Cubic TaRuNiZn from first principles

This crystal was derived from TaRuCoZn (F-43m) by replacing Co by Ni.

r2SCAN: meta-GGA DFT (our DFT code), gave the structure
HSE06: hybrid DFT (our DFT code), relaxed for itself
RPA@r2SCAN: random-phase approximation (VASP), at the r2SCAN geometry

Computing times, on virtual CPUs of a shared AMD EPYC server
Method | k-points | One run
r2SCAN (our DFT code) | 10×10×10 | 33 s on 1 CPU
r2SCAN (GPAW) | 10×10×10 | not given
OFR2 (VASP) | 10×10×10 | not given
LAK (VASP) | 10×10×10 | not given
HSE06 (our DFT code) | 8×8×8 | 59 s on 2 CPUs
HISS (our DFT code) | 8×8×8 | 64 s on 2 CPUs
RPA@r2SCAN (VASP) | n/a | not given
One run is the wall time to compute the 4-atom cell from scratch, at fixed geometry with those k-points, plus any analysis of its bands, orbitals and charges, which differs between methods. The RPA's time for a cell covers about twenty starts of its program, on the primitive cell and several k-meshes, which count as one run.

A machine-learned potential finds that this structure, once disturbed, distorts and gains at least 18 meV per atom. The properties listed below are for a state with no moment on Ni. The RPA's numerical error is about 5 meV per atom in a crystal with a clear gap and 15 in one without, or at times three times that, so it doesn't resolve smaller differences. Its formation energies count from magnetic elements whose own energies can be 0.1 to 0.2 eV per atom off. The Fermi velocity is from interpolated bands, which at times puts it 10 to 20% too low. HSE06 tends to make a metal's bands too wide and its moments too large, so a GGA is often nearer to measurement. The density of states is a broadened average over interpolated bands, and can be 20% or more from the value at the Fermi level itself.

{"space_group": "F-43m (No. 216)", "abc_angstrom": [6.046, 6.046, 6.046], "angles": [90, 90, 90], "sites": [["Ni", "4c", 0.25, 0.25, 0.25], ["Zn", "4b", 0, 0, 0.5], ["Ru", "4d", 0.25, 0.25, 0.75], ["Ta", "4a", 0, 0, 0]]}

Property | Method and value
Formation energy (eV/atom) | r2SCAN gives −0.283, HSE06 gives −0.319, RPA@r2SCAN gives −0.266
Volume per atom (Å³) | r2SCAN gives 13.81, HSE06 gives 13.82
Density of states at E_F (states/eV per atom) | r2SCAN gives 0.70, HSE06 gives 0.59
Highest phonon at Γ (cm⁻¹) | r2SCAN gives 211, HSE06 gives 211
Mean Fermi velocity (10⁵ m/s) | r2SCAN gives 3.6, HSE06 gives 4.4

It has no band gap in r2SCAN. It has none in HSE06 or HISS either.

At 0 K, r2SCAN finds no imaginary vibration at the zone centre, though PBEsol in our DFT code finds it unstable against strain.